Relaxed structures: Mg2ZnO3

One point defect at a time was put into Mg2ZnO3: O vacancy (site 4 of 4); Zn-on-Mg antisite (site 3 of 3). The perfect cell has 48 atoms. Its lattice was held, and the atoms relaxed.

Mg2ZnO3 (P2/m), relaxed in BLYP (our DFT code):
{"group": "P2/m", "cell": {"a": 5.279, "b": 3.052, "c": 7.467, "beta": 90.06}, "sites": [["Mg", "1a", 0, 0, 0], ["Mg", "1e", 0.5, 0.5, 0], ["Mg", "2m", 0.3323, 0, 0.6653], ["O", "1c", 0, 0, 0.5], ["O", "1h", 0.5, 0.5, 0.5], ["O", "2m", 0.338, 0, 0.1613], ["O", "2n", 0.1711, 0.5, 0.8357], ["Zn", "2n", 0.1667, 0.5, 0.3297]]}

A neutral O vacancy (site 4 of 4) in Mg2ZnO3 (P2/m), 48-atom cell, relaxed in r2SCAN (our DFT code):
{"group": "C2/m", "cell": {"a": 10.351, "b": 11.964, "c": 8.962, "beta": 125.24}, "sites": [["Mg", "4e", 0.25, 0.25, 0], ["Mg", "4g", 0, 0.1221, 0], ["Mg", "4g", 0, 0.3745, 0], ["Mg", "4i", 0.2496, 0, 0.0004], ["Mg", "8j", 0.1691, 0.3771, 0.666], ["Mg", "8j", 0.1722, 0.1294, 0.6706], ["O", "2d", 0, 0.5, 0.5], ["O", "4h", 0, 0.2503, 0.5], ["O", "4i", 0.1672, 0, 0.1654], ["O", "4i", 0.1676, 0.5, 0.1651], ["O", "8j", 0.0871, 0.375, 0.8375], ["O", "8j", 0.0883, 0.1254, 0.8367], ["O", "8j", 0.1663, 0.2489, 0.1638], ["O", "8j", 0.2497, 0.3745, 0.4982], ["Zn", "4i", 0.0719, 0, 0.3503], ["Zn", "4i", 0.0813, 0.5, 0.3303], ["Zn", "8j", 0.0803, 0.2493, 0.3298]]}

A neutral O vacancy (site 4 of 4) in Mg2ZnO3 (P2/m), 48-atom cell, relaxed in PBEsol (VASP):
{"group": "C2/m", "cell": {"a": 10.362, "b": 11.982, "c": 8.971, "beta": 125.24}, "sites": [["Mg", "4e", 0.25, 0.25, 0], ["Mg", "4g", 0, 0.1222, 0], ["Mg", "4g", 0, 0.3745, 0], ["Mg", "4i", 0.2495, 0, 0.0005], ["Mg", "8j", 0.1689, 0.377, 0.6655], ["Mg", "8j", 0.1719, 0.1293, 0.67], ["O", "2d", 0, 0.5, 0.5], ["O", "4h", 0, 0.2502, 0.5], ["O", "4i", 0.167, 0, 0.1657], ["O", "4i", 0.1678, 0.5, 0.1651], ["O", "8j", 0.0875, 0.375, 0.8377], ["O", "8j", 0.0886, 0.1254, 0.8371], ["O", "8j", 0.1663, 0.2489, 0.1636], ["O", "8j", 0.2495, 0.3744, 0.4981], ["Zn", "4i", 0.0722, 0, 0.349], ["Zn", "4i", 0.0811, 0.5, 0.3298], ["Zn", "8j", 0.0802, 0.2493, 0.3293]]}

A neutral O vacancy (site 4 of 4) in Mg2ZnO3 (P2/m), 48-atom cell, relaxed in BLYP (our DFT code):
{"group": "C2/m", "cell": {"a": 10.557, "b": 12.207, "c": 9.14, "beta": 125.22}, "sites": [["Mg", "4e", 0.25, 0.25, 0], ["Mg", "4g", 0, 0.1198, 0], ["Mg", "4g", 0, 0.3741, 0], ["Mg", "4i", 0.2495, 0, 0.9988], ["Mg", "8j", 0.1714, 0.379, 0.6671], ["Mg", "8j", 0.177, 0.1333, 0.6744], ["O", "2d", 0, 0.5, 0.5], ["O", "4h", 0, 0.2511, 0.5], ["O", "4i", 0.1676, 0.5, 0.165], ["O", "4i", 0.1692, 0, 0.1599], ["O", "8j", 0.0876, 0.3745, 0.8395], ["O", "8j", 0.09, 0.1253, 0.8348], ["O", "8j", 0.1656, 0.2475, 0.1623], ["O", "8j", 0.2487, 0.125, 0.502], ["Zn", "4i", 0.0635, 0, 0.3645], ["Zn", "4i", 0.0807, 0.5, 0.3291], ["Zn", "8j", 0.0784, 0.2487, 0.3289]]}

A neutral Zn-on-Mg antisite (site 3 of 3) in Mg2ZnO3 (P2/m), 48-atom cell, relaxed in r2SCAN (our DFT code):
{"group": "C2/m", "cell": {"a": 10.351, "b": 11.964, "c": 8.962, "beta": 125.24}, "sites": [["Mg", "2b", 0, 0.5, 0], ["Mg", "4g", 0, 0.2499, 0], ["Mg", "8j", 0.0834, 0.3748, 0.3347], ["Mg", "8j", 0.0836, 0.1249, 0.334], ["Mg", "8j", 0.2499, 0.1249, 0], ["O", "4f", 0.25, 0.25, 0.5], ["O", "4h", 0, 0.1249, 0.5], ["O", "4h", 0, 0.3748, 0.5], ["O", "4i", 0.0827, 0.5, 0.8351], ["O", "4i", 0.0835, 0, 0.833], ["O", "4i", 0.25, 0.5, 0.5004], ["O", "8j", 0.0823, 0.2497, 0.8353], ["O", "8j", 0.1627, 0.3751, 0.1628], ["O", "8j", 0.1651, 0.1264, 0.1647], ["Zn", "2a", 0, 0, 0], ["Zn", "4i", 0.1676, 0.5, 0.6693], ["Zn", "4i", 0.1688, 0, 0.6686], ["Zn", "8j", 0.1671, 0.2491, 0.6686]]}

A neutral Zn-on-Mg antisite (site 3 of 3) in Mg2ZnO3 (P2/m), 48-atom cell, relaxed in PBEsol (VASP):
{"group": "C2/m", "cell": {"a": 10.362, "b": 11.982, "c": 8.971, "beta": 125.24}, "sites": [["Mg", "2b", 0, 0.5, 0], ["Mg", "4g", 0, 0.2498, 0], ["Mg", "8j", 0.0835, 0.3747, 0.3351], ["Mg", "8j", 0.0837, 0.1248, 0.3343], ["Mg", "8j", 0.2498, 0.1249, 0], ["O", "4f", 0.25, 0.25, 0.5], ["O", "4h", 0, 0.1248, 0.5], ["O", "4h", 0, 0.3748, 0.5], ["O", "4i", 0.0826, 0.5, 0.8353], ["O", "4i", 0.0835, 0, 0.833], ["O", "4i", 0.2499, 0.5, 0.5004], ["O", "8j", 0.0823, 0.2497, 0.8355], ["O", "8j", 0.1624, 0.3751, 0.1625], ["O", "8j", 0.165, 0.1264, 0.1647], ["Zn", "2a", 0, 0, 0], ["Zn", "4i", 0.1677, 0.5, 0.6698], ["Zn", "4i", 0.1692, 0, 0.6689], ["Zn", "8j", 0.1672, 0.2489, 0.669]]}

A neutral Zn-on-Mg antisite (site 3 of 3) in Mg2ZnO3 (P2/m), 48-atom cell, relaxed in BLYP (our DFT code):
{"group": "C2/m", "cell": {"a": 10.557, "b": 12.207, "c": 9.14, "beta": 125.22}, "sites": [["Mg", "2b", 0, 0.5, 0], ["Mg", "4g", 0, 0.25, 0], ["Mg", "8j", 0.0833, 0.3747, 0.3346], ["Mg", "8j", 0.0836, 0.1249, 0.334], ["Mg", "8j", 0.25, 0.125, 0], ["O", "4f", 0.25, 0.25, 0.5], ["O", "4h", 0, 0.1251, 0.5], ["O", "4h", 0, 0.3749, 0.5], ["O", "4i", 0.0825, 0.5, 0.8357], ["O", "4i", 0.0836, 0, 0.8328], ["O", "4i", 0.2499, 0, 0.4995], ["O", "8j", 0.082, 0.2496, 0.836], ["O", "8j", 0.1614, 0.3752, 0.1614], ["O", "8j", 0.1646, 0.1269, 0.164], ["Zn", "2a", 0, 0, 0], ["Zn", "4i", 0.1677, 0.5, 0.6698], ["Zn", "4i", 0.1695, 0, 0.6692], ["Zn", "8j", 0.1675, 0.2489, 0.6693]]}
